Computed properties of SrCuCl4 (I4/mcm)

SrCuCl4 was modelled from SrCuF4 (I4/mcm) by replacing F by Cl.

r2SCAN: meta-GGA DFT (VASP), gave the structure
HSE06: hybrid DFT (VASP), at the r2SCAN geometry
PBEsol: plane-wave DFT (VASP), relaxed for itself
SevenNet-0: machine-learned potential, relaxed for itself

Computing times, on virtual CPUs of a shared Intel Xeon server
Method | k-points | One run
r2SCAN (VASP) | 6×6×6 | not given
r2SCAN (GPAW) | 6×6×6 | 18 min on 8 CPUs
PBEsol (VASP) | 6×6×6 | not given
r2SCANh (VASP) | 3×3×3 | not given
HSE06 (VASP) | 3×3×3 | not given
SevenNet-0 | n/a | under 1 s on 1 CPU
PBEsol+DMFT (w2dynamics) | 6×6×6 | not given
One run is the wall time to compute the 12-atom cell from scratch, at fixed geometry with those k-points, plus any analysis of its bands, orbitals and charges, which differs between methods. Semilocal runs correct the energies, forces and stresses of r2SCANh (VASP) for a coarse k-mesh, and a single run's time leaves them out. DMFT's k-points and times are for primitive cells, which can have fewer atoms, and one run covers its bands and all the iterations of its loop.

The spins were started parallel, and another order may lie lower. A review of the runs doubts the band gap from PBEsol+DMFT (w2dynamics), as the run may have ended in a false, metastable or unconverged electronic or spin state.

Band gap (eV): r2SCAN gives 0.73, HSE06 gives 2.37, PBEsol gives 0.00
Formation energy (eV/atom): r2SCAN gives −1.743, PBEsol gives −1.499, SevenNet-0 gives −1.524
Spin moment per atom (μB): r2SCAN gives 0.17, HSE06 gives 0.17, PBEsol gives 0.16
Volume per atom (Å³): r2SCAN gives 24.98, PBEsol gives 24.14, SevenNet-0 gives 25.52
Bulk modulus (GPa): SevenNet-0 gives 34

In r2SCAN the valence edge is mainly Cl p and Cu d; the conduction edge is mainly Cu d. Local-orbital LDA in the program SIESTA disagrees on the spin moment per atom, giving 0.00 μB. Dynamical mean-field theory (PBEsol+DMFT in w2dynamics; U = 9.4 eV and J = 0.98 eV on Cu d; a static U of 4 eV on Cl p) describes the paramagnet at 600 K. Such results depend on U and J, and a gap is typically 0.6 eV off. The paramagnet is an insulator, whose states are 58% Cu d just below the gap and 91% just above. It has a gap of about 2.5 eV and unscreened d moments of up to 0.9 μB.

At 0 K, SevenNet-0 finds no imaginary vibration at the zone centre.

data_SrCuCl4
_symmetry_space_group_name_H-M 'I4/mcm'
_symmetry_Int_Tables_number 140
_cell_length_a 6.887
_cell_length_b 6.887
_cell_length_c 12.637
_cell_angle_alpha 90
_cell_angle_beta 90
_cell_angle_gamma 90
loop_
_atom_site_label
_atom_site_fract_x
_atom_site_fract_y
_atom_site_fract_z
Cl1 0.3317 0.1683 0.1259
Cu1 0 0.5 0
Sr1 0 0 0.25

Sr has 8 Cl at 3.00 Å; Cu has 4 Cl at 2.28 Å.